Relaxed structures: Zn3P2

In Zn3P2, one P atom in 16 (site 1 of 2) was replaced by S or Sn. All runs used one cell of 40 atoms, in which the atoms and the lattice relaxed.

S substituting for P (site 1 of 2) in Zn3P2 (Ia-3), 1 in 16, relaxed in r2SCAN (VASP):
{"group": "R-3", "cell": {"a": 16.055, "c": 9.855}, "sites": [["P", "9e", 0, 0.5, 0], ["P", "18f", 0.0011, 0.2452, 0.0092], ["P", "18f", 0.0794, 0.9102, 0.6613], ["S", "3a", 0, 0, 0], ["Zn", "18f", 0.0038, 0.2707, 0.247], ["Zn", "18f", 0.0068, 0.4855, 0.2458], ["Zn", "18f", 0.0745, 0.1692, 0.8974], ["Zn", "18f", 0.0751, 0.914, 0.3873]]}

S substituting for P (site 1 of 2) in Zn3P2 (Ia-3), 1 in 16, relaxed in PBEsol (VASP):
{"group": "R-3", "cell": {"a": 15.965, "c": 9.796}, "sites": [["P", "9e", 0, 0.5, 0], ["P", "18f", 0.0012, 0.2456, 0.0087], ["P", "18f", 0.0791, 0.9101, 0.6611], ["S", "3a", 0, 0, 0], ["Zn", "18f", 0.0031, 0.2682, 0.2478], ["Zn", "18f", 0.0054, 0.4869, 0.2466], ["Zn", "18f", 0.075, 0.1685, 0.8986], ["Zn", "18f", 0.0754, 0.9133, 0.3911]]}

Sn substituting for P (site 1 of 2) in Zn3P2 (Ia-3), 1 in 16, relaxed in r2SCAN (VASP):
{"group": "R-3", "cell": {"a": 16.25, "c": 9.771}, "sites": [["P", "9d", 0, 0.5, 0.5], ["P", "18f", 0.0039, 0.2523, 0.5065], ["P", "18f", 0.081, 0.9117, 0.1615], ["Sn", "3b", 0, 0, 0.5], ["Zn", "18f", 0.0084, 0.4834, 0.7476], ["Zn", "18f", 0.0095, 0.275, 0.7437], ["Zn", "18f", 0.0758, 0.9155, 0.8848], ["Zn", "18f", 0.0769, 0.1753, 0.4021]]}

Sn substituting for P (site 1 of 2) in Zn3P2 (Ia-3), 1 in 16, relaxed in PBEsol (VASP):
{"group": "R-3", "cell": {"a": 16.107, "c": 9.747}, "sites": [["P", "9d", 0, 0.5, 0.5], ["P", "18f", 0.0047, 0.2527, 0.5057], ["P", "18f", 0.0808, 0.9111, 0.16], ["Sn", "3b", 0, 0, 0.5], ["Zn", "18f", 0.0052, 0.4849, 0.7475], ["Zn", "18f", 0.0071, 0.2691, 0.7456], ["Zn", "18f", 0.0763, 0.9144, 0.8903], ["Zn", "18f", 0.0782, 0.175, 0.4012]]}
